Relaxed structures: Fe5Rh

Films of Fe5Rh with (100) faces were cut to different thicknesses. Each has the bulk's composition, and bare surfaces. The in-plane lattice was held at the bulk's, and all atoms relaxed.

Fe5Rh (C2/m), spin-polarized, relaxed in PBEsol:
{"group": "C2/m", "cell": {"a": 9.072, "b": 2.848, "c": 5.722, "beta": 108.34}, "sites": [["Fe", "2a", 0, 0, 0], ["Fe", "4i", 0.1686, 0.5, 0.8421], ["Fe", "4i", 0.171, 0.5, 0.3275], ["Rh", "2c", 0, 0, 0.5]]}

The (100) surface of Fe5Rh (C2/m), 4.3 Å film, spin-polarized, relaxed in r2SCAN:
6
Lattice="2.9016 0 0 0 5.8082 0 0 0 15.9458" pbc="T T F"
Fe 0 3.046 6.561
Fe 0 5.672 6.561
Rh 1.451 1.455 7.973
Fe 1.451 4.359 7.973
Fe 0 3.046 9.384
Fe 0 5.672 9.384

The (100) surface of Fe5Rh (C2/m), 4.3 Å film, spin-polarized, relaxed in PBEsol:
6
Lattice="2.8482 0 0 0 5.7217 0 0 0 15.9458" pbc="T T F"
Fe 0 3.008 6.55
Fe 0 5.58 6.55
Rh 1.424 1.433 7.973
Fe 1.424 4.294 7.973
Fe 0 3.008 9.396
Fe 0 5.58 9.396

The (100) surface of Fe5Rh (C2/m), 8.6 Å film, spin-polarized, relaxed in r2SCAN:
12
Lattice="2.9016 0 0 0 5.8082 0 0 0 20.2515" pbc="T T F"
Fe 0 3.082 6.51
Fe 0 5.642 6.509
Rh 1.451 1.456 7.845
Fe 1.451 4.363 7.975
Fe 0 0.004 9.413
Fe 0 2.91 9.409
Fe 1.451 1.457 10.839
Fe 1.451 4.359 10.843
Fe 0 2.906 12.277
Rh 0 0.005 12.407
Fe 1.451 1.627 13.743
Fe 1.451 4.187 13.742

The (100) surface of Fe5Rh (C2/m), 8.6 Å film, spin-polarized, relaxed in PBEsol:
12
Lattice="2.8482 0 0 0 5.7217 0 0 0 20.2515" pbc="T T F"
Fe 0 3.057 6.561
Fe 0 5.533 6.562
Rh 1.424 1.432 7.879
Fe 1.424 4.299 8.025
Fe 0 2.88 9.433
Fe 0 5.709 9.447
Fe 1.424 1.452 10.805
Fe 1.424 4.281 10.819
Fe 0 2.862 12.226
Rh 0 0.007 12.372
Fe 1.424 1.628 13.689
Fe 1.424 4.104 13.69

The (100) surface of Fe5Rh (C2/m), 12.9 Å film, spin-polarized, relaxed in r2SCAN:
18
Lattice="2.9016 0 0 0 5.8082 0 0 0 24.5573" pbc="T T F"
Fe 0 3.079 6.482
Fe 0 5.654 6.483
Rh 1.451 1.459 7.815
Fe 1.451 4.368 7.934
Fe 0 0.005 9.382
Fe 0 2.917 9.37
Fe 1.451 1.492 10.803
Fe 1.451 4.329 10.807
Rh 0 0.006 12.279
Fe 0 2.91 12.279
Fe 1.451 1.491 13.751
Fe 1.451 4.328 13.754
Fe 0 0.007 15.175
Fe 0 2.902 15.187
Fe 1.451 1.452 16.624
Rh 1.451 4.361 16.743
Fe 0 0.166 18.074
Fe 0 2.741 18.075

The (100) surface of Fe5Rh (C2/m), 12.9 Å film, spin-polarized, relaxed in PBEsol:
18
Lattice="2.8482 0 0 0 5.7217 0 0 0 24.5573" pbc="T T F"
Fe 0 3.06 6.561
Fe 0 5.534 6.56
Rh 1.424 1.431 7.88
Fe 1.424 4.299 8.025
Fe 0 2.88 9.43
Fe 0 5.715 9.446
Fe 1.424 1.479 10.81
Fe 1.424 4.254 10.821
Rh 0 0.006 12.279
Fe 0 2.867 12.279
Fe 1.424 1.479 13.736
Fe 1.424 4.254 13.747
Fe 0 0.018 15.111
Fe 0 2.854 15.127
Fe 1.424 1.434 16.532
Rh 1.424 4.303 16.677
Fe 0 0.199 17.997
Fe 0 2.673 17.996

The (100) surface of Fe5Rh (C2/m), 17.2 Å film, spin-polarized, relaxed in r2SCAN:
24
Lattice="2.9016 0 0 0 5.8082 0 0 0 28.863" pbc="T T F"
Fe 0 3.081 6.456
Fe 0 5.659 6.458
Rh 1.451 1.462 7.783
Fe 1.451 4.371 7.904
Fe 0 2.921 9.341
Fe 0 0.009 9.353
Fe 1.451 1.494 10.771
Fe 1.451 4.335 10.774
Rh 0 0.008 12.248
Fe 0 2.913 12.239
Fe 1.451 1.494 13.712
Fe 1.451 4.328 13.718
Fe 0 0.043 15.145
Fe 0 2.877 15.151
Fe 1.451 1.458 16.624
Rh 1.451 4.363 16.615
Fe 0 0.036 18.089
Fe 0 2.877 18.092
Fe 1.451 1.45 19.522
Fe 1.451 4.362 19.51
Fe 0 5.808 20.959
Rh 0 2.908 21.08
Fe 1.451 1.29 22.407
Fe 1.451 4.52 22.405

The (100) surface of Fe5Rh (C2/m), 17.2 Å film, spin-polarized, relaxed in PBEsol:
24
Lattice="2.8482 0 0 0 5.7217 0 0 0 28.863" pbc="T T F"
Fe 0 3.063 6.559
Fe 0 5.531 6.558
Rh 1.424 1.43 7.877
Fe 1.424 4.299 8.027
Fe 0 2.878 9.425
Fe 0 5.715 9.443
Fe 1.424 1.48 10.81
Fe 1.424 4.25 10.822
Rh 0 0.003 12.275
Fe 0 2.865 12.275
Fe 1.424 1.481 13.734
Fe 1.424 4.253 13.753
Fe 0 0.053 15.11
Fe 0 2.825 15.129
Fe 1.424 1.44 16.588
Rh 1.424 4.303 16.588
Fe 0 0.055 18.041
Fe 0 2.825 18.053
Fe 1.424 1.428 19.438
Fe 1.424 4.312 19.42
Fe 0 0.006 20.836
Rh 0 2.876 20.986
Fe 1.424 1.243 22.304
Fe 1.424 4.497 22.305
